Relaxed structures: Sn6C5

Shear strain was applied to Sn6C5 between [010] and [001]. The strain is the decrease of the right angle between them, in hundredths of a radian. Only the atoms relaxed in the strained cells.

Sn6C5 (C2/m), +2.25% shear strain between [010] and [001], relaxed in PBEsol (VASP):
{"group": "P-1", "cell": {"a": 5.829, "b": 5.87, "c": 5.926, "alpha": 101.37, "beta": 99.19, "gamma": 119.17}, "sites": [["C", "1h", 0.5, 0.5, 0.5], ["C", "2i", 0.1651, 0.8353, 0.5046], ["C", "2i", 0.3363, 0.6632, 0.001], ["Sn", "2i", 0.0836, 0.4229, 0.2505], ["Sn", "2i", 0.2581, 0.2604, 0.7356], ["Sn", "2i", 0.425, 0.0834, 0.2529]]}

Sn6C5 (C2/m), +4.5% shear strain between [010] and [001], relaxed in PBEsol (VASP):
{"group": "P-1", "cell": {"a": 5.81, "b": 5.891, "c": 5.927, "alpha": 102.46, "beta": 98.09, "gamma": 119.18}, "sites": [["C", "1h", 0.5, 0.5, 0.5], ["C", "2i", 0.1651, 0.8354, 0.508], ["C", "2i", 0.3369, 0.6644, 0.0019], ["Sn", "2i", 0.0836, 0.4214, 0.2487], ["Sn", "2i", 0.2565, 0.2615, 0.7356], ["Sn", "2i", 0.4268, 0.0834, 0.2542]]}

Sn6C5 (C2/m), +6.75% shear strain between [010] and [001], relaxed in PBEsol (VASP):
{"group": "P-1", "cell": {"a": 5.791, "b": 5.912, "c": 5.929, "alpha": 103.55, "beta": 96.99, "gamma": 119.2}, "sites": [["C", "1h", 0.5, 0.5, 0.5], ["C", "2i", 0.1647, 0.8353, 0.5092], ["C", "2i", 0.3393, 0.6673, 0.0028], ["Sn", "2i", 0.0838, 0.4194, 0.2465], ["Sn", "2i", 0.2547, 0.2624, 0.7359], ["Sn", "2i", 0.4295, 0.0836, 0.2561]]}
